Relaxed structures: Sr2ZrGeO6

In Sr2ZrGeO6, every Zr atom was replaced by Ti or Hf. Each began in the structure of Sr2ZrGeO6, and the atoms and the lattice relaxed within its symmetry.

Sr2TiGeO6 (Fm-3m), held on the lattice of Sr2ZrGeO6, relaxed in PBEsol (VASP):
{"group": "Fm-3m", "cell": {"a": 7.914}, "sites": [["Ge", "4a", 0, 0, 0], ["O", "24e", 0, 0, 0.2469], ["Sr", "8c", 0.25, 0.25, 0.25], ["Ti", "4b", 0, 0, 0.5]]}
